Relaxed structures: WRh

The outermost plane of Rh on both faces of a (110) film of WRh was replaced by Co, Ni or Ir. The film has 8 atoms in its cell. They relaxed, at the in-plane lattice that an earlier step gave it.

A (110) film of WRh, about 8 Å thick ({100} on the underlying cubic axes), relaxed in PBEsol (Quantum ESPRESSO):
8
Lattice="3.8863 0 0 0 3.8639 0 0 0 18.79" pbc="T T F"
Rh 1.943 0 6.569
W 0 1.932 6.631
W 0 0 8.371
Rh 1.943 1.932 8.424
Rh 1.943 0 10.366
W 0 1.932 10.419
W 0 0 12.159
Rh 1.943 1.932 12.221

A (110) film of WRh, about 8 Å thick ({100} on the underlying cubic axes), with Co for the outermost Rh, spin-polarized, relaxed in PBEsol (Quantum ESPRESSO):
8
Lattice="3.8863 0 0 0 3.8639 0 0 0 18.6635" pbc="T T F"
W 0 1.932 6.579
Co 1.943 0 6.671
W 0 0 8.293
Rh 1.943 1.932 8.354
Rh 1.943 0 10.31
W 0 1.932 10.371
Co 1.943 1.932 11.992
W 0 0 12.085

A (110) film of WRh, about 8 Å thick ({100} on the underlying cubic axes), with Ni for the outermost Rh, relaxed in PBEsol (Quantum ESPRESSO):
8
Lattice="3.8863 0 0 0 3.8639 0 0 0 18.6635" pbc="T T F"
W 0 1.932 6.594
Ni 1.943 0 6.67
W 0 0 8.299
Rh 1.943 1.932 8.346
Rh 1.943 0 10.318
W 0 1.932 10.364
Ni 1.943 1.932 11.994
W 0 0 12.069

A (110) film of WRh, about 8 Å thick ({100} on the underlying cubic axes), with Ir for the outermost Rh, relaxed in PBEsol (Quantum ESPRESSO):
8
Lattice="3.8863 0 0 0 3.8639 0 0 0 18.6635" pbc="T T F"
Ir 1.943 0 6.517
W 0 1.932 6.509
W 0 0 8.293
Rh 1.943 1.932 8.376
Rh 1.943 0 10.287
W 0 1.932 10.37
Ir 1.943 1.932 12.147
W 0 0 12.155
